Computed properties of CuZn4 (C2/m)

The starting structure is that of Zn (P6_3/mmc), with 1/5 of the Zn replaced by Cu in one ordered arrangement.

Method
PBE: plane-wave DFT (GPAW), gave the structure
MACE-MPA-0: machine-learned potential, relaxed for itself

Computing times, on virtual CPUs of a shared server
Method | k-points | One run
PBE (GPAW) | 10×5×10 | 12 min on 8 CPUs
MACE-MPA-0 | n/a | under 1 s on 1 CPU
One run is the wall time to compute the 10-atom cell from scratch, at fixed geometry with those k-points, plus any analysis of its bands, orbitals and charges, which differs between methods.

The density of states is a broadened average over interpolated bands, and can be 20% or more from the value at the Fermi level itself.

Structure
data_CuZn4
_symmetry_space_group_name_H-M 'C2/m'
_symmetry_Int_Tables_number 12
_cell_length_a 16.643
_cell_length_b 2.738
_cell_length_c 6.422
_cell_angle_alpha 90
_cell_angle_beta 106.63
_cell_angle_gamma 90
loop_
_atom_site_label
_atom_site_fract_x
_atom_site_fract_y
_atom_site_fract_z
Cu1 0.2828 0 0.6853
Zn1 0.0877 0 0.0808
Zn2 0.3133 0 0.1237
Zn3 0.483 0 0.2861
Zn4 0.1231 0 0.5078

Properties
Method | Formation energy (eV/atom) | Volume per atom (Å³) | Bulk modulus (GPa) | Density of states at E_F (states/eV per atom)
PBE | −0.044 | 14.02 | n/a | 0.18
MACE-MPA-0 | −0.039 | 13.97 | 80 | n/a

It has no band gap in PBE.

Stability
At 0 K, MACE-MPA-0 finds no imaginary vibration in a supercell of 80 atoms.